Relaxed structures: InS

Biaxial strain was applied to InS in the (100) plane. Positive strain is tensile. The atoms and the rest of the lattice relaxed, so that the only stress is the imposed one.

InS (Pnnm), relaxed in N12 (VASP):
{"group": "Pnnm", "cell": {"a": 4.777, "b": 10.521, "c": 3.925}, "sites": [["In", "4g", 0.1252, 0.1201, 0], ["S", "4g", 0.0521, 0.6564, 0]]}

InS (Pnnm), relaxed in optB88-vdW (CP2K):
{"group": "Pnnm", "cell": {"a": 4.484, "b": 10.91, "c": 4.025}, "sites": [["In", "4g", 0.1166, 0.1205, 0], ["S", "4g", 0.0155, 0.651, 0]]}

InS (Pnnm), -1% biaxial strain in the (100) plane, relaxed in r2SCAN (our DFT code):
{"group": "Pnnm", "cell": {"a": 4.806, "b": 10.551, "c": 3.924}, "sites": [["In", "4g", 0.1273, 0.119, 0], ["S", "4g", 0.0434, 0.6551, 0]]}

InS (Pnnm), -1% biaxial strain in the (100) plane, relaxed in PBEsol (our DFT code):
{"group": "Pnnm", "cell": {"a": 4.472, "b": 10.575, "c": 3.911}, "sites": [["In", "4g", 0.1254, 0.1195, 0], ["S", "4g", 0.0112, 0.6501, 0]]}

InS (Pnnm), -1% biaxial strain in the (100) plane, relaxed in N12 (VASP):
{"group": "Pnnm", "cell": {"a": 4.871, "b": 10.42, "c": 3.886}, "sites": [["In", "4g", 0.127, 0.1199, 0], ["S", "4g", 0.0538, 0.656, 0]]}

InS (Pnnm), -1% biaxial strain in the (100) plane, relaxed in r2SCAN+rVV10 (our DFT code):
{"group": "Pnnm", "cell": {"a": 4.563, "b": 10.612, "c": 3.917}, "sites": [["In", "4g", 0.1269, 0.1188, 0], ["S", "4g", 0.0213, 0.6528, 0]]}

InS (Pnnm), -1% biaxial strain in the (100) plane, relaxed in optB88-vdW (CP2K):
{"group": "Pnnm", "cell": {"a": 4.575, "b": 10.801, "c": 3.985}, "sites": [["In", "4g", 0.1228, 0.1198, 0], ["S", "4g", 0.0156, 0.6507, 0]]}

InS (Pnnm), -0.5% biaxial strain in the (100) plane, relaxed in r2SCAN (our DFT code):
{"group": "Pnnm", "cell": {"a": 4.756, "b": 10.604, "c": 3.943}, "sites": [["In", "4g", 0.1257, 0.1192, 0], ["S", "4g", 0.0427, 0.6552, 0]]}

InS (Pnnm), -0.5% biaxial strain in the (100) plane, relaxed in PBEsol (our DFT code):
{"group": "Pnnm", "cell": {"a": 4.424, "b": 10.628, "c": 3.931}, "sites": [["In", "4g", 0.1228, 0.1198, 0], ["S", "4g", 0.0106, 0.6502, 0]]}

InS (Pnnm), -0.5% biaxial strain in the (100) plane, relaxed in N12 (VASP):
{"group": "Pnnm", "cell": {"a": 4.819, "b": 10.473, "c": 3.905}, "sites": [["In", "4g", 0.1262, 0.12, 0], ["S", "4g", 0.0523, 0.6561, 0]]}

InS (Pnnm), -0.5% biaxial strain in the (100) plane, relaxed in r2SCAN+rVV10 (our DFT code):
{"group": "Pnnm", "cell": {"a": 4.515, "b": 10.665, "c": 3.936}, "sites": [["In", "4g", 0.1244, 0.1191, 0], ["S", "4g", 0.0207, 0.6529, 0]]}

InS (Pnnm), -0.5% biaxial strain in the (100) plane, relaxed in optB88-vdW (CP2K):
{"group": "Pnnm", "cell": {"a": 4.527, "b": 10.855, "c": 4.005}, "sites": [["In", "4g", 0.1187, 0.1203, 0], ["S", "4g", 0.0161, 0.6508, 0]]}

InS (Pnnm), +0.5% biaxial strain in the (100) plane, relaxed in r2SCAN (our DFT code):
{"group": "Pnnm", "cell": {"a": 4.653, "b": 10.71, "c": 3.983}, "sites": [["In", "4g", 0.1221, 0.1196, 0], ["S", "4g", 0.0411, 0.6554, 0]]}

InS (Pnnm), +0.5% biaxial strain in the (100) plane, relaxed in PBEsol (our DFT code):
{"group": "Pnnm", "cell": {"a": 4.331, "b": 10.735, "c": 3.97}, "sites": [["In", "4g", 0.1171, 0.1204, 0], ["S", "4g", 0.0097, 0.6506, 0]]}

InS (Pnnm), +0.5% biaxial strain in the (100) plane, relaxed in N12 (VASP):
{"group": "Pnnm", "cell": {"a": 4.726, "b": 10.578, "c": 3.945}, "sites": [["In", "4g", 0.1236, 0.1202, 0], ["S", "4g", 0.0516, 0.6565, 0]]}

InS (Pnnm), +0.5% biaxial strain in the (100) plane, relaxed in r2SCAN+rVV10 (our DFT code):
{"group": "Pnnm", "cell": {"a": 4.42, "b": 10.773, "c": 3.976}, "sites": [["In", "4g", 0.1192, 0.1197, 0], ["S", "4g", 0.0198, 0.6532, 0]]}

InS (Pnnm), +0.5% biaxial strain in the (100) plane, relaxed in optB88-vdW (CP2K):
{"group": "Pnnm", "cell": {"a": 4.445, "b": 10.965, "c": 4.045}, "sites": [["In", "4g", 0.115, 0.1206, 0], ["S", "4g", 0.015, 0.6513, 0]]}

InS (Pnnm), +1% biaxial strain in the (100) plane, relaxed in r2SCAN (our DFT code):
{"group": "Pnnm", "cell": {"a": 4.608, "b": 10.764, "c": 4.003}, "sites": [["In", "4g", 0.1202, 0.1198, 0], ["S", "4g", 0.0408, 0.6556, 0]]}

InS (Pnnm), +1% biaxial strain in the (100) plane, relaxed in PBEsol (our DFT code):
{"group": "Pnnm", "cell": {"a": 4.286, "b": 10.788, "c": 3.99}, "sites": [["In", "4g", 0.1141, 0.1207, 0], ["S", "4g", 0.0094, 0.6508, 0]]}

InS (Pnnm), +1% biaxial strain in the (100) plane, relaxed in N12 (VASP):
{"group": "Pnnm", "cell": {"a": 4.68, "b": 10.631, "c": 3.964}, "sites": [["In", "4g", 0.1223, 0.1203, 0], ["S", "4g", 0.0512, 0.6567, 0]]}

InS (Pnnm), +1% biaxial strain in the (100) plane, relaxed in r2SCAN+rVV10 (our DFT code):
{"group": "Pnnm", "cell": {"a": 4.374, "b": 10.826, "c": 3.996}, "sites": [["In", "4g", 0.1164, 0.1199, 0], ["S", "4g", 0.0194, 0.6533, 0]]}

InS (Pnnm), +1% biaxial strain in the (100) plane, relaxed in optB88-vdW (CP2K):
{"group": "Pnnm", "cell": {"a": 4.401, "b": 11.019, "c": 4.065}, "sites": [["In", "4g", 0.1122, 0.1208, 0], ["S", "4g", 0.0147, 0.6516, 0]]}

InS (Pnnm), +1% biaxial strain in the (100) plane, other dimensions held, relaxed in r2SCAN (our DFT code):
{"group": "Pnnm", "cell": {"a": 4.707, "b": 10.764, "c": 4.003}, "sites": [["In", "4g", 0.1195, 0.12, 0], ["S", "4g", 0.0501, 0.6567, 0]]}

InS (Pnnm), +1% biaxial strain in the (100) plane, other dimensions held, relaxed in PBEsol (our DFT code):
{"group": "Pnnm", "cell": {"a": 4.376, "b": 10.788, "c": 3.99}, "sites": [["In", "4g", 0.1166, 0.1204, 0], ["S", "4g", 0.0172, 0.6518, 0]]}

InS (Pnnm), +1% biaxial strain in the (100) plane, other dimensions held, relaxed in N12 (VASP):
{"group": "Pnnm", "cell": {"a": 4.769, "b": 10.631, "c": 3.964}, "sites": [["In", "4g", 0.1199, 0.1208, 0], ["S", "4g", 0.0608, 0.6577, 0]]}

InS (Pnnm), +1% biaxial strain in the (100) plane, other dimensions held, relaxed in r2SCAN+rVV10 (our DFT code):
{"group": "Pnnm", "cell": {"a": 4.467, "b": 10.826, "c": 3.996}, "sites": [["In", "4g", 0.1182, 0.1198, 0], ["S", "4g", 0.0276, 0.6543, 0]]}

InS (Pnnm), +1% biaxial strain in the (100) plane, other dimensions held, relaxed in optB88-vdW (CP2K):
{"group": "Pnnm", "cell": {"a": 4.483, "b": 11.019, "c": 4.065}, "sites": [["In", "4g", 0.1143, 0.1207, 0], ["S", "4g", 0.0214, 0.6524, 0]]}
